Crystal record: TaNbC2 (P-4m2)

This crystal was built from TaSiC2 (P-4m2; itself made from SiC by substitution) by replacing Si by Nb.

The DFT code relaxed the cell in PBEsol, with the DFT code's soft PAW datasets, plane waves to 420 eV, Gaussian smearing of 0.1 eV. A copy was also relaxed with the machine-learned potential PET-OMAD-S.

Computing times, on virtual CPUs of a shared Intel Xeon (Granite Rapids) server
Method | k-points | One run
PBEsol | 12×12×8 | 38 s on 1 CPU
r2SCAN | 12×12×8 | 23 s on 1 CPU
PET-OMAD-S | n/a | under 1 s on 1 CPU
One run is the wall time to compute the 4-atom cell from scratch, at fixed geometry with those k-points, plus any analysis of its bands, orbitals and charges, which differs between methods.

The formation energy's elemental references include diamond-cubic C. The plasma energy is the unscreened one, from the bands' slopes on the Fermi surface, which was sampled on a fine grid of its own, and not on the k-mesh. It is not the plasmon's energy, which is shifted by transitions between bands. Among metals that have been measured, Drude fits to optical data mostly come within 10% of such values for simple and noble metals. They are up to about 40% lower for transition metals and their compounds, and lower still for strongly correlated ones. The mean over directions is a root mean square. Spin-orbit coupling can matter with Ta: in tests on metals with 5d elements, it lowered the plasma energy by 5% typically and 17% at most. The resistivity is only the part that phonons cause in a perfect, ordered crystal, by the Boltzmann equation with harmonic phonons and no thermal expansion. In tests, half of 39 compounds measured 1.2 to 2 times PBEsol's, in part from their defects. A third measured more, carbides often several times as much, and a few somewhat less. Spin-orbit coupling is left out, and can matter with Ta: in tests with Ta, W, Re, Ir and Pt, leaving it out put the resistivity 4 to 36% low. The mean over directions is the inverse of the mean conductivity, and is near a polycrystal's value.

Tetragonal, P-4m2 (No. 115), with a = 3.390 Å, c = 4.798 Å
C 2g (0, 1/2, 0.249)
Nb 1d (0, 0, 1/2)
Ta 1b (1/2, 1/2, 0)

Property | PBEsol | PET-OMAD-S
Formation energy (eV/atom) | −0.018 | −0.014
Volume per atom (Å³) | 13.79 | 13.81
Resistivity from phonons at 300 K (mean over directions), in μΩ cm | 20.6 | n/a
Drude plasma energy (mean over directions), in eV | 5.65 | n/a

It has no band gap in PBEsol, and the states at the Fermi level are mainly Nb d and Ta d. r2SCAN in a DFT program disagrees on the formation energy, giving −0.202 eV/atom.

A sample of this composition has been made, with a cell that fits Fm-3m (Demirskyi et al., 2022).

At 0 K, PBEsol finds no imaginary vibration in a supercell of 108 atoms.